Relaxed structures: GeSiCSn

One point defect at a time was put into GeSiCSn: Ge vacancy (next to 3 Si and 1 Sn); Sn vacancy (site 1 of 2); Sn vacancy (site 2 of 2). The perfect cell has 32 atoms. Its lattice was held, and the atoms relaxed.

A neutral Ge vacancy (next to 3 Si and 1 Sn) in GeSiCSn (Pm), 32-atom cell, relaxed in r2SCAN:
31
Lattice="-5.9676 0 -6.4483 6.1637 0 -6.6324 -6.0656 -7.3045 0.0921" pbc="T T T"
Ge -2.005 -2.07 -11.82
C -5.056 -7.21 -10.836
Si -3.139 -4.071 -10.679
Sn -0.121 -3.792 -9.186
C -2.313 -7.229 -9.007
C -2.313 -3.728 -9.007
Sn -0.064 -0.074 -8.979
C -2.245 -0.038 -9.024
Sn -6.13 -3.579 -8.887
Sn -2.738 -1.833 -7.856
Sn 3.327 -1.819 -7.948
Sn -2.785 -5.478 -7.726
Sn -8.529 -5.478 -7.56
Ge 0.806 -2.038 -7.443
Ge -5.259 -1.614 -7.351
Ge -5.347 -5.478 -7.276
Ge -2.103 -1.583 -5.28
Ge -2.188 -5.478 -5.198
Si 0.211 -5.478 -5.108
Si 0.338 -1.911 -5.111
Si -5.961 -5.478 -4.974
Si -5.727 -1.741 -5.018
C 0.912 -3.746 -4.387
C 1.042 -0.258 -4.409
C -5.023 -3.394 -4.317
Si 2.926 -0.152 -4.25
Si -3.14 -3.5 -4.158
Si -9.303 -6.886 -4.047
Sn -6.285 -7.164 -2.553
C -2.343 -3.614 -2.483
Ge -5.179 -5.478 -0.763

A neutral Ge vacancy (next to 3 Si and 1 Sn) in GeSiCSn (Pm), 32-atom cell, relaxed in PBEsol:
31
Lattice="-5.9314 0 -6.4555 6.1531 0 -6.6646 -6.0422 -7.2337 0.1045" pbc="T T T"
Ge -1.981 -2.07 -11.854
C -5.011 -7.158 -10.854
Si -3.106 -4.055 -10.719
Sn -0.126 -3.786 -9.219
C -2.211 -0.034 -9.057
C -2.304 -7.16 -9.039
C -2.304 -3.691 -9.039
Sn -0.034 -0.098 -9.013
Sn -6.076 -3.519 -8.908
Sn 3.337 -1.803 -7.986
Sn -2.705 -1.814 -7.881
Sn -2.781 -5.425 -7.75
Sn -8.447 -5.425 -7.575
Ge 0.82 -2.064 -7.446
Ge -5.35 -5.425 -7.268
Ge -5.223 -1.553 -7.342
Ge -2.092 -1.547 -5.294
Ge -2.159 -5.425 -5.226
Si 0.226 -5.425 -5.103
Si 0.347 -1.869 -5.112
Si -5.695 -1.748 -5.007
Si -5.892 -5.425 -4.942
C 0.92 -3.693 -4.399
C 1.036 -0.177 -4.44
C -5.007 -3.44 -4.335
Si 2.925 -0.142 -4.274
Si -3.117 -3.474 -4.17
Si -9.259 -6.796 -4.055
Sn -6.279 -7.065 -2.554
C -2.322 -3.583 -2.497
Ge -5.124 -5.425 -0.718

A neutral Sn vacancy (site 1 of 2) in GeSiCSn (Pm), 32-atom cell, relaxed in r2SCAN (doubtful: the result may have an error that comes from the set-up or the analysis):
31
Lattice="-5.9676 0 -6.4483 6.1637 0 -6.6324 -6.0656 -7.3045 0.0921" pbc="T T T"
Ge -2.094 -1.83 -11.773
C 1.006 -0.026 -10.953
Si -3.125 -3.661 -10.666
C -8.373 -7.297 -8.897
C -2.396 -7.192 -8.922
Sn -6.14 -6.925 -8.89
Sn -6.14 -4.031 -8.89
C -2.396 -3.765 -8.922
Sn -0.196 -3.579 -8.899
Ge -3.122 -5.478 -7.927
Sn 3.244 -1.813 -7.919
Sn -2.822 -1.839 -7.827
Sn -8.924 -5.478 -7.739
Ge 0.705 -5.478 -7.435
Ge -5.356 -2.078 -7.356
Ge 0.71 -1.574 -7.448
Ge -2.261 -5.478 -5.453
Ge -8.228 -5.478 -5.174
Si 0.184 -5.478 -5.154
Ge -2.192 -1.823 -5.233
Si 0.238 -1.818 -5.104
Si -5.827 -1.834 -5.012
Si -5.865 -5.478 -4.687
C 0.908 -3.626 -4.412
C -5.145 -7.241 -4.293
C -5.145 -3.715 -4.293
Si -3.193 -7.258 -4.159
Si -3.193 -3.699 -4.159
Si -9.289 -7.296 -4.033
C -2.405 -3.659 -2.449
Sn -0.294 -0.073 -2.359

A neutral Sn vacancy (site 1 of 2) in GeSiCSn (Pm), 32-atom cell, relaxed in PBEsol (doubtful: the result may have an error that comes from the set-up or the analysis):
31
Lattice="-5.9314 0 -6.4555 6.1531 0 -6.6646 -6.0422 -7.2337 0.1045" pbc="T T T"
Ge -2.052 -1.814 -11.815
C 1.014 -0.02 -10.983
Si -3.105 -3.628 -10.688
C -2.375 -7.117 -8.951
C -2.375 -3.734 -8.951
C -8.314 -7.23 -8.913
Sn -6.09 -6.862 -8.901
Sn -6.09 -3.989 -8.901
Sn -0.179 -3.54 -8.95
Ge -3.104 -5.425 -7.96
Sn 3.254 -1.796 -7.956
Sn -2.788 -1.821 -7.851
Sn -8.88 -5.425 -7.756
Ge 0.704 -5.425 -7.444
Ge 0.719 -1.566 -7.448
Ge -5.323 -2.05 -7.343
Ge -2.241 -5.425 -5.482
Ge -2.163 -1.803 -5.255
Ge -8.183 -5.425 -5.19
Si 0.2 -5.425 -5.145
Si 0.262 -1.796 -5.094
Si -5.78 -1.821 -4.989
Si -5.827 -5.425 -4.7
C 0.904 -3.597 -4.423
C -5.117 -7.189 -4.29
C -5.117 -3.661 -4.29
Si -3.18 -7.188 -4.16
Si -3.18 -3.662 -4.16
Si -9.258 -7.222 -4.023
C -2.383 -3.62 -2.458
Sn -0.289 -0.077 -2.39

A neutral Sn vacancy (site 2 of 2) in GeSiCSn (Pm), 32-atom cell, relaxed in r2SCAN (doubtful: the result may have an error that comes from the set-up or the analysis):
31
Lattice="-5.9676 0 -6.4483 6.1637 0 -6.6324 -6.0656 -7.3045 0.0921" pbc="T T T"
Ge -1.949 -1.858 -11.806
Si -5.612 -5.489 -11.623
C 1.016 0 -10.913
Si -3.07 -3.661 -10.654
Sn -0.066 -3.919 -8.977
C -2.28 -3.665 -8.968
C -2.206 0 -9.026
C 3.508 0 -8.976
Sn -6.131 -3.385 -8.885
Sn -0.006 0 -8.928
Sn 3.282 -1.819 -7.878
Sn -2.783 -5.486 -7.786
Sn -2.794 -1.789 -7.837
Sn -8.86 -5.515 -7.745
Ge 0.737 -2.003 -7.436
Ge -5.342 -1.282 -7.443
Ge -5.328 -5.301 -7.344
Ge -2.047 -5.447 -5.266
Ge -2.081 -1.78 -5.25
Ge -8.146 -5.525 -5.158
Si -5.71 -1.815 -5.083
Si 0.373 -1.716 -5.093
Si -5.693 -5.588 -5.001
C 1.118 0 -4.61
C 0.983 -3.621 -4.39
C -5.082 -3.684 -4.298
Si 2.946 0 -4.273
Si -3.168 -3.644 -4.114
Si -3.238 0 -4.055
C -2.378 -3.639 -2.427
Ge -5.44 -6.023 -0.902

A neutral Sn vacancy (site 2 of 2) in GeSiCSn (Pm), 32-atom cell, relaxed in PBEsol (doubtful: the result may have an error that comes from the set-up or the analysis):
31
Lattice="-5.9314 0 -6.4555 6.1531 0 -6.6646 -6.0422 -7.2337 0.1045" pbc="T T T"
Ge -1.907 -1.843 -11.85
Si -5.548 -5.425 -11.635
C 1.029 0 -10.946
Si -3.05 -3.627 -10.68
C -2.176 0 -9.053
Sn -0.052 -3.879 -9.015
C -2.256 -3.629 -9
Sn 0.018 0 -8.958
C 3.56 0 -9.023
Sn -6.095 -3.355 -8.91
Sn -2.772 -1.775 -7.867
Sn 3.289 -1.798 -7.917
Sn -8.815 -5.459 -7.762
Sn -2.753 -5.436 -7.813
Ge 0.747 -1.992 -7.435
Ge -5.324 -1.272 -7.444
Ge -5.295 -5.241 -7.331
Ge -2.017 -5.391 -5.29
Ge -2.058 -1.758 -5.282
Ge -8.1 -5.475 -5.177
Si -5.659 -1.808 -5.075
Si 0.387 -1.713 -5.088
Si -5.655 -5.521 -4.983
C 1.114 0 -4.608
C 0.977 -3.585 -4.405
C -5.065 -3.648 -4.301
Si 2.937 0 -4.284
Si -3.161 -3.606 -4.12
Si -3.224 0 -4.05
C -2.367 -3.604 -2.44
Ge -5.435 -5.961 -0.884
